Ta3NbAl12 (Im-3m)

Ta3NbAl12 was built from TiAl3 (Pm-3m) by replacing 25% of the Ti by Nb in an ordered pattern, then replacing Ti by Ta.

Method
r2SCAN: meta-GGA DFT (VASP), gave the structure
HSE06: hybrid DFT (VASP), at the r2SCAN geometry
PBEsol: plane-wave DFT (GPAW), relaxed for itself
SevenNet-0: machine-learned potential, relaxed for itself

Computing times, on virtual CPUs of a shared Intel Xeon server
Method | k-points | One run
r2SCAN (VASP) | 6×6×6 | not given
PBEsol (GPAW) | 6×6×6 | 4.1 min on 2 CPUs
OFR2 (VASP) | 6×6×6 | not given
LAK (VASP) | 6×6×6 | not given
HSE06 (VASP) | 6×6×6 | not given
SevenNet-0 | n/a | under 1 s on 1 CPU
PBEsol+DMFT (w2dynamics) | 6×6×6 | not given
One run is the wall time to compute the 16-atom cell from scratch, at fixed geometry with those k-points, plus any analysis of its bands, orbitals and charges, which differs between methods. HSE06 (VASP) takes its exact exchange from every second k-point along each axis. DMFT's k-points and times are for primitive cells, which can have fewer atoms, and one run covers its bands and all the iterations of its loop.

Optical values are for the mean permittivity over polarisations, from direct transitions, broadened by 0.1 eV or more, and lack excitons, local fields and phonons. They have a k-mesh of their own (10×10×10), which can leave them a few per cent off. Free electrons have Gaussian fillings of 0.2 eV here, and an assumed damping of 0.1 eV. In tests on known metals, the reflectance of orange or red light was typically 5 points off, but up to 30 in coloured ones such as copper and gold. In tests on known crystals, the index and extinction at 193 nm were typically 0.1 off, and at times 0.6. HSE06 tends to make a metal's bands too wide and its moments too large, so a GGA is often nearer to measurement. The density of states is a broadened average over interpolated bands, and can be 20% or more from the value at the Fermi level itself.

Structure
{"space_group": "Im-3m (No. 229)", "abc_angstrom": [7.94, 7.94, 7.94], "angles": [90, 90, 90], "sites": [["Al", "24h", 0, 0.2503, 0.2503], ["Nb", "2a", 0, 0, 0], ["Ta", "6b", 0, 0, 0.5]]}

Properties
Property | Method and value
Formation energy (eV/atom) | r2SCAN gives −0.227, PBEsol gives −0.179, SevenNet-0 gives −0.381
Volume per atom (Å³) | r2SCAN gives 15.64, PBEsol gives 15.68, SevenNet-0 gives 16.00
Reflectance at 589 nm (%) | r2SCAN gives 62.3, PBEsol gives 51.4
Refractive index at 589 nm | r2SCAN gives 1.47, PBEsol gives 1.75
Extinction coefficient at 193 nm | r2SCAN gives 3.09, PBEsol gives 2.89
Bulk modulus (GPa) | SevenNet-0 gives 125
Density of states within 0.4 eV of E_F (states/eV per atom) | r2SCAN gives 0.49, HSE06 gives 0.42, PBEsol gives 0.56

It has no band gap in r2SCAN, and the states at the Fermi level are mainly Ta d and Nb d. It has none in HSE06 either. Dynamical mean-field theory (PBEsol+DMFT in w2dynamics; U = 3 eV and J = 0.48 eV on Nb d) describes the paramagnet at 600 K. Such results depend on U and J. The paramagnet is a Fermi liquid. It has a mass enhancement of 1.0 and no large unscreened d moment.

Stability
At 0 K, SevenNet-0 finds a vibration that is very soft or unstable.